Tetragonal Pb8Te from first principles

The starting structure is a calculated one from the Alexandria database (agm003267216).

How was it computed?
The geometry is from r2SCAN (our DFT code, 500 eV cutoff) under symmetry constraints. Values from PBEsol (our DFT code) and the machine-learned potential PET-MAD-S 1.6 follow a separate relaxation.

Computing times, on virtual CPUs of a shared Intel Xeon server
Method | k-points | One run
r2SCAN (our DFT code) | 7×7×7 | 1.7 min on 2 CPUs
r2SCAN (VASP) | 7×7×7 | not given
PBEsol (our DFT code) | 7×7×7 | 2 min on 1 CPU
r2SCAN+SOC (our DFT code) | 7×7×7 | 3.2 min on 4 CPUs
HSE06 (our DFT code) | 7×7×7 | 1.9 min on 16 CPUs
HSEsol (our DFT code) | 7×7×7 | 2.1 min on 16 CPUs
PET-MAD-S 1.6 | n/a | under 1 s on 1 CPU
One run is the wall time to compute the 9-atom cell from scratch, at fixed geometry with those k-points, plus any analysis of its bands, orbitals and charges, which differs between methods.

The density of states is a broadened average over interpolated bands, and can be 20% or more from the value at the Fermi level itself.

Where are the atoms?
The crystal is tetragonal (I4/mmm). Its primitive cell in extended XYZ format, in Å:
9
Lattice="-5.244 5.244 2.5564 5.244 -5.244 2.5564 5.244 5.244 -2.5564" pbc="T T T"
Te 0 0 0
Pb 3.467 3.467 0
Pb 1.777 1.777 2.556
Pb 1.777 -1.777 2.556
Pb -1.777 1.777 2.556
Pb 3.506 0 0
Pb 6.982 0 0
Pb 0 3.506 0
Pb 0 6.982 0

What does the calculation predict?
Property | r2SCAN | PBEsol | PET-MAD-S 1.6
Formation energy (eV/atom) | −0.015 | −0.015 | 0.000
Volume per atom (Å³) | 31.24 | 29.96 | 31.33
Bulk modulus (GPa) | n/a | 48 | n/a
Density of states at E_F (states/eV per atom) | 0.56 | 0.58 | n/a
Shear modulus (GPa) | n/a | 6 | n/a
Debye temperature from elasticity (K) | n/a | 78 | n/a
Highest phonon at Γ (cm⁻¹) | n/a | 75 | 71

It has no band gap in r2SCAN, and the states at the Fermi level are mainly Pb p. It has none in HSE06 or HSEsol either.

What is known of its stability?
At 0 K, PBEsol finds no imaginary vibration at the zone centre, though PET-MAD-S 1.6 finds almost no stiffness against one strain.